Relaxed structures: Fe3O4

Biaxial strain was applied to Fe3O4 in the (001) plane. Positive strain is tensile. The atoms and the rest of the lattice relaxed, so that the only stress is the imposed one.

Fe3O4 (Fd-3m), -1.6% biaxial strain in the (001) plane, spin-polarized, relaxed in PBEsol (Quantum ESPRESSO):
{"group": "I4_1/amd", "origin": 2, "cell": {"a": 5.758, "c": 8.436}, "sites": [["Fe", "4a", 0, 0.25, 0.875], ["Fe", "8d", 0, 0, 0.5], ["O", "16h", 0, 0.0064, 0.2571]]}

Fe3O4 (Fd-3m), -0.8% biaxial strain in the (001) plane, spin-polarized, relaxed in PBEsol (Quantum ESPRESSO):
{"group": "I4_1/amd", "origin": 2, "cell": {"a": 5.805, "c": 8.355}, "sites": [["Fe", "4a", 0, 0.25, 0.875], ["Fe", "8d", 0, 0, 0.5], ["O", "16h", 0, 0.0078, 0.2558]]}

Fe3O4 (Fd-3m), +0.8% biaxial strain in the (001) plane, spin-polarized, relaxed in PBEsol (Quantum ESPRESSO):
{"group": "I4_1/amd", "origin": 2, "cell": {"a": 5.898, "c": 8.196}, "sites": [["Fe", "4a", 0, 0.25, 0.875], ["Fe", "8d", 0, 0, 0.5], ["O", "16h", 0, 0.0105, 0.2532]]}

Fe3O4 (Fd-3m), +1.6% biaxial strain in the (001) plane, spin-polarized, relaxed in PBEsol (Quantum ESPRESSO):
{"group": "I4_1/amd", "origin": 2, "cell": {"a": 5.945, "c": 8.116}, "sites": [["Fe", "4a", 0, 0.25, 0.875], ["Fe", "8d", 0, 0, 0.5], ["O", "16h", 0, 0.0117, 0.252]]}

Fe3O4 (Fd-3m), +1.6% biaxial strain in the (001) plane, other dimensions held, spin-polarized, relaxed in PBEsol (Quantum ESPRESSO):
{"group": "I4_1/amd", "origin": 2, "cell": {"a": 5.945, "c": 8.276}, "sites": [["Fe", "4a", 0, 0.25, 0.875], ["Fe", "8d", 0, 0, 0.5], ["O", "16h", 0, 0.0102, 0.2537]]}
